Relaxed structures: Ta3NbC4

A uniaxial stress strained Ta3NbC4 along [010]. Positive strain is tensile. Indices refer to the conventional cell of the ordered crystal (C2/m). On the cubic axes of the simpler crystal in which Nb and Ta aren't told apart, [010] is of the type <110>. The atoms and the rest of the lattice relaxed, so that the only stress is the imposed one.

Ta3NbC4 (C2/m), -0.8% uniaxial strain along [010], relaxed in r2SCAN (VASP):
{"group": "C2/m", "cell": {"a": 10.511, "b": 3.135, "c": 5.489, "beta": 100.15}, "sites": [["C", "4i", 0.1256, 0.5, 0.3777], ["C", "4i", 0.1265, 0, 0.873], ["Nb", "2b", 0, 0.5, 0], ["Ta", "2c", 0, 0, 0.5], ["Ta", "4i", 0.2486, 0, 0.2483]]}

Ta3NbC4 (C2/m), -0.8% uniaxial strain along [010], relaxed in PBEsol (GPAW):
{"group": "C2/m", "cell": {"a": 10.448, "b": 3.116, "c": 5.453, "beta": 100.17}, "sites": [["C", "4i", 0.1254, 0.5, 0.3768], ["C", "4i", 0.126, 0, 0.8737], ["Nb", "2b", 0, 0.5, 0], ["Ta", "2c", 0, 0, 0.5], ["Ta", "4i", 0.2489, 0, 0.2486]]}

Ta3NbC4 (C2/m), +0.8% uniaxial strain along [010], relaxed in r2SCAN (VASP):
{"group": "C2/m", "cell": {"a": 10.46, "b": 3.186, "c": 5.471, "beta": 99.96}, "sites": [["C", "4i", 0.1256, 0.5, 0.3776], ["C", "4i", 0.1266, 0, 0.8731], ["Nb", "2b", 0, 0.5, 0], ["Ta", "2c", 0, 0, 0.5], ["Ta", "4i", 0.2488, 0, 0.2485]]}

Ta3NbC4 (C2/m), +0.8% uniaxial strain along [010], relaxed in PBEsol (GPAW):
{"group": "C2/m", "cell": {"a": 10.392, "b": 3.166, "c": 5.437, "beta": 99.94}, "sites": [["C", "4i", 0.1254, 0.5, 0.3767], ["C", "4i", 0.126, 0, 0.8737], ["Nb", "2b", 0, 0.5, 0], ["Ta", "2c", 0, 0, 0.5], ["Ta", "4i", 0.249, 0, 0.2487]]}

Ta3NbC4 (C2/m), +1.6% uniaxial strain along [010], relaxed in r2SCAN (VASP):
{"group": "C2/m", "cell": {"a": 10.435, "b": 3.211, "c": 5.462, "beta": 99.88}, "sites": [["C", "4i", 0.1256, 0.5, 0.3776], ["C", "4i", 0.1266, 0, 0.8731], ["Nb", "2b", 0, 0.5, 0], ["Ta", "2c", 0, 0, 0.5], ["Ta", "4i", 0.2489, 0, 0.2485]]}

Ta3NbC4 (C2/m), +1.6% uniaxial strain along [010], relaxed in PBEsol (GPAW):
{"group": "C2/m", "cell": {"a": 10.365, "b": 3.191, "c": 5.428, "beta": 99.83}, "sites": [["C", "4i", 0.1254, 0.5, 0.3767], ["C", "4i", 0.126, 0, 0.8737], ["Nb", "2b", 0, 0.5, 0], ["Ta", "2c", 0, 0, 0.5], ["Ta", "4i", 0.2491, 0, 0.2488]]}

Ta3NbC4 (C2/m), +1.6% uniaxial strain along [010], other dimensions held, relaxed in r2SCAN (VASP):
{"group": "C2/m", "cell": {"a": 10.485, "b": 3.211, "c": 5.48, "beta": 100.05}, "sites": [["C", "4i", 0.1256, 0.5, 0.3776], ["C", "4i", 0.1267, 0, 0.873], ["Nb", "2b", 0, 0.5, 0], ["Ta", "2c", 0, 0, 0.5], ["Ta", "4i", 0.2488, 0, 0.2485]]}

Ta3NbC4 (C2/m), +1.6% uniaxial strain along [010], other dimensions held, relaxed in PBEsol (GPAW):
{"group": "C2/m", "cell": {"a": 10.419, "b": 3.191, "c": 5.445, "beta": 100.05}, "sites": [["C", "4i", 0.1254, 0.5, 0.3767], ["C", "4i", 0.1261, 0, 0.8737], ["Nb", "2b", 0, 0.5, 0], ["Ta", "2c", 0, 0, 0.5], ["Ta", "4i", 0.249, 0, 0.2488]]}
